Relaxed structures: LiBa4Bi3O12

In LiBa4Bi3O12, a fraction x of the Ba atoms was replaced by Sr. Every composition used one cell of 20 atoms with 4 of these sites, and the atoms and the lattice relaxed.

LiBa4Bi3O12 (Im-3m), unstable to distortion according to a learned potential, relaxed in PBEsol (VASP):
{"group": "Im-3m", "cell": {"a": 8.472}, "sites": [["Ba", "8c", 0.25, 0.25, 0.25], ["Bi", "6b", 0, 0, 0.5], ["Li", "2a", 0, 0, 0], ["O", "12d", 0, 0.25, 0.5], ["O", "12e", 0, 0, 0.2605]]}

LiBa3SrBi3O12 (R-3m), unstable to distortion according to a learned potential, relaxed in PBEsol (VASP):
{"group": "R-3m", "cell": {"a": 11.907, "c": 7.337}, "sites": [["Ba", "9d", 0, 0.5, 0.5], ["Bi", "9e", 0, 0.5, 0], ["Li", "3a", 0, 0, 0], ["O", "18g", 0, 0.2479, 0.5], ["O", "18h", 0.0858, 0.1716, 0.1763], ["Sr", "3b", 0, 0, 0.5]]}

LiBa3SrBi3O12 (R-3m), unstable to distortion according to a learned potential, relaxed in r2SCAN (VASP):
{"group": "R-3m", "cell": {"a": 11.948, "c": 7.367}, "sites": [["Ba", "9d", 0, 0.5, 0.5], ["Bi", "9e", 0, 0.5, 0], ["Li", "3a", 0, 0, 0], ["O", "18g", 0, 0.248, 0.5], ["O", "18h", 0.0861, 0.1723, 0.1777], ["Sr", "3b", 0, 0, 0.5]]}

LiBa2Sr2Bi3O12 (Fmmm), unstable to distortion according to a learned potential, relaxed in PBEsol (VASP):
{"group": "Fmmm", "cell": {"a": 8.397, "b": 11.836, "c": 11.942}, "sites": [["Ba", "8e", 0.25, 0.25, 0], ["Bi", "4b", 0, 0, 0.5], ["Bi", "8c", 0, 0.25, 0.25], ["Li", "4a", 0, 0, 0], ["O", "8f", 0.25, 0.25, 0.25], ["O", "8g", 0.2411, 0, 0.5], ["O", "16m", 0, 0.123, 0.373], ["O", "16m", 0, 0.127, 0.1321], ["Sr", "8d", 0.25, 0, 0.25]]}

LiBa2Sr2Bi3O12 (Fmmm), unstable to distortion according to a learned potential, relaxed in r2SCAN (VASP):
{"group": "Fmmm", "cell": {"a": 8.42, "b": 11.866, "c": 11.983}, "sites": [["Ba", "8e", 0.25, 0.25, 0], ["Bi", "4b", 0, 0, 0.5], ["Bi", "8c", 0, 0.25, 0.25], ["Li", "4a", 0, 0, 0], ["O", "8f", 0.25, 0.25, 0.25], ["O", "8g", 0.2399, 0, 0.5], ["O", "16m", 0, 0.1231, 0.3731], ["O", "16m", 0, 0.1273, 0.1331], ["Sr", "8d", 0.25, 0, 0.25]]}

LiBaSr3Bi3O12 (R-3m), unstable to distortion according to a learned potential, relaxed in PBEsol (VASP):
{"group": "R-3m", "cell": {"a": 11.868, "c": 7.209}, "sites": [["Ba", "3b", 0, 0, 0.5], ["Bi", "9e", 0, 0.5, 0], ["Li", "3a", 0, 0, 0], ["O", "18g", 0, 0.2517, 0.5], ["O", "18h", 0.0872, 0.1743, 0.1682], ["Sr", "9d", 0, 0.5, 0.5]]}

LiBaSr3Bi3O12 (R-3m), unstable to distortion according to a learned potential, relaxed in r2SCAN (VASP):
{"group": "R-3m", "cell": {"a": 11.897, "c": 7.224}, "sites": [["Ba", "3b", 0, 0, 0.5], ["Bi", "9e", 0, 0.5, 0], ["Li", "3a", 0, 0, 0], ["O", "18g", 0, 0.2517, 0.5], ["O", "18h", 0.0876, 0.1752, 0.1687], ["Sr", "9d", 0, 0.5, 0.5]]}

LiSr4Bi3O12 (Im-3m), unstable to distortion according to a learned potential, relaxed in PBEsol (VASP):
{"group": "Im-3m", "cell": {"a": 8.336}, "sites": [["Bi", "6b", 0, 0, 0.5], ["Li", "2a", 0, 0, 0], ["O", "12d", 0, 0.25, 0.5], ["O", "12e", 0, 0, 0.2578], ["Sr", "8c", 0.25, 0.25, 0.25]]}

LiSr4Bi3O12 (Im-3m), unstable to distortion according to a learned potential, relaxed in r2SCAN (VASP):
{"group": "Im-3m", "cell": {"a": 8.35}, "sites": [["Bi", "6b", 0, 0, 0.5], ["Li", "2a", 0, 0, 0], ["O", "12d", 0, 0.25, 0.5], ["O", "12e", 0, 0, 0.2588], ["Sr", "8c", 0.25, 0.25, 0.25]]}
